Relaxed structures: CaPtGa

A uniaxial stress strained CaPtGa along [100]. Positive strain is tensile. The atoms and the rest of the lattice relaxed, so that the only stress is the imposed one.

CaPtGa (Pnma), -2% uniaxial strain along [100], relaxed in r2SCAN:
{"group": "Pnma", "cell": {"a": 6.951, "b": 4.447, "c": 7.627}, "sites": [["Ca", "4c", 0.0143, 0.25, 0.3133], ["Ga", "4c", 0.1614, 0.25, 0.9274], ["Pt", "4c", 0.2092, 0.75, 0.1079]]}

CaPtGa (Pnma), -2% uniaxial strain along [100], relaxed in PBEsol:
{"group": "Pnma", "cell": {"a": 6.883, "b": 4.413, "c": 7.605}, "sites": [["Ca", "4c", 0.0145, 0.25, 0.3132], ["Ga", "4c", 0.1621, 0.25, 0.9279], ["Pt", "4c", 0.2104, 0.75, 0.1082]]}

CaPtGa (Pnma), -1% uniaxial strain along [100], relaxed in r2SCAN:
{"group": "Pnma", "cell": {"a": 7.022, "b": 4.433, "c": 7.604}, "sites": [["Ca", "4c", 0.014, 0.25, 0.3134], ["Ga", "4c", 0.1612, 0.25, 0.9269], ["Pt", "4c", 0.2084, 0.75, 0.1074]]}

CaPtGa (Pnma), -1% uniaxial strain along [100], relaxed in PBEsol:
{"group": "Pnma", "cell": {"a": 6.954, "b": 4.401, "c": 7.579}, "sites": [["Ca", "4c", 0.0141, 0.25, 0.3135], ["Ga", "4c", 0.1616, 0.25, 0.9274], ["Pt", "4c", 0.2093, 0.75, 0.1078]]}

CaPtGa (Pnma), +1% uniaxial strain along [100], relaxed in r2SCAN:
{"group": "Pnma", "cell": {"a": 7.164, "b": 4.408, "c": 7.552}, "sites": [["Ca", "4c", 0.0132, 0.25, 0.3133], ["Ga", "4c", 0.1616, 0.25, 0.9254], ["Pt", "4c", 0.2064, 0.75, 0.1059]]}

CaPtGa (Pnma), +1% uniaxial strain along [100], relaxed in PBEsol:
{"group": "Pnma", "cell": {"a": 7.094, "b": 4.378, "c": 7.528}, "sites": [["Ca", "4c", 0.0136, 0.25, 0.3139], ["Ga", "4c", 0.1607, 0.25, 0.9264], ["Pt", "4c", 0.2074, 0.75, 0.1071]]}

CaPtGa (Pnma), +2% uniaxial strain along [100], relaxed in r2SCAN:
{"group": "Pnma", "cell": {"a": 7.235, "b": 4.396, "c": 7.527}, "sites": [["Ca", "4c", 0.0128, 0.25, 0.313], ["Ga", "4c", 0.1622, 0.25, 0.9246], ["Pt", "4c", 0.2052, 0.75, 0.105]]}

CaPtGa (Pnma), +2% uniaxial strain along [100], relaxed in PBEsol:
{"group": "Pnma", "cell": {"a": 7.164, "b": 4.366, "c": 7.504}, "sites": [["Ca", "4c", 0.0132, 0.25, 0.3137], ["Ga", "4c", 0.1612, 0.25, 0.9255], ["Pt", "4c", 0.2061, 0.75, 0.1062]]}

CaPtGa (Pnma), +2% uniaxial strain along [100], other dimensions held, relaxed in r2SCAN:
{"group": "Pnma", "cell": {"a": 7.235, "b": 4.42, "c": 7.58}, "sites": [["Ca", "4c", 0.0132, 0.25, 0.3127], ["Ga", "4c", 0.1621, 0.25, 0.9247], ["Pt", "4c", 0.2052, 0.75, 0.105]]}

CaPtGa (Pnma), +2% uniaxial strain along [100], other dimensions held, relaxed in PBEsol:
{"group": "Pnma", "cell": {"a": 7.164, "b": 4.39, "c": 7.553}, "sites": [["Ca", "4c", 0.0135, 0.25, 0.3134], ["Ga", "4c", 0.1613, 0.25, 0.9255], ["Pt", "4c", 0.206, 0.75, 0.1062]]}
